Relaxed structures: V2S5

The crystal structure of V2S5 was changed from Cmmm to P2/m, Pmmn or I4/mmm. The composition was held, and the atoms and the lattice relaxed within each structure's symmetry.

V2S5 (Cmmm), started as Cmmm, spin-polarized, unstable to distortion according to a learned potential, relaxed in PBE (GPAW):
{"group": "Cmmm", "cell": {"a": 4.627, "b": 14.79, "c": 4.525}, "sites": [["S", "2a", 0, 0, 0], ["S", "4i", 0, 0.3139, 0], ["S", "4j", 0, 0.1523, 0.5], ["V", "4i", 0, 0.1498, 0]]}

V2S5 (Pmmn), unstable to distortion according to a learned potential, relaxed in PBE (GPAW):
{"group": "Pmmn", "origin": 2, "cell": {"a": 4.33, "b": 13.95, "c": 6.582}, "sites": [["S", "2a", 0.25, 0.25, 0.0375], ["S", "4e", 0.25, 0.113, 0.596], ["S", "4e", 0.25, 0.5679, 0.9795], ["V", "4e", 0.25, 0.1022, 0.9017]]}

V2S5 (I4/mmm), unstable to distortion according to a learned potential, relaxed in PBE (GPAW):
{"group": "I4/mmm", "cell": {"a": 6.147, "c": 10.917}, "sites": [["S", "2a", 0, 0, 0], ["S", "8f", 0.25, 0.25, 0.25], ["V", "4e", 0, 0, 0.1976]]}
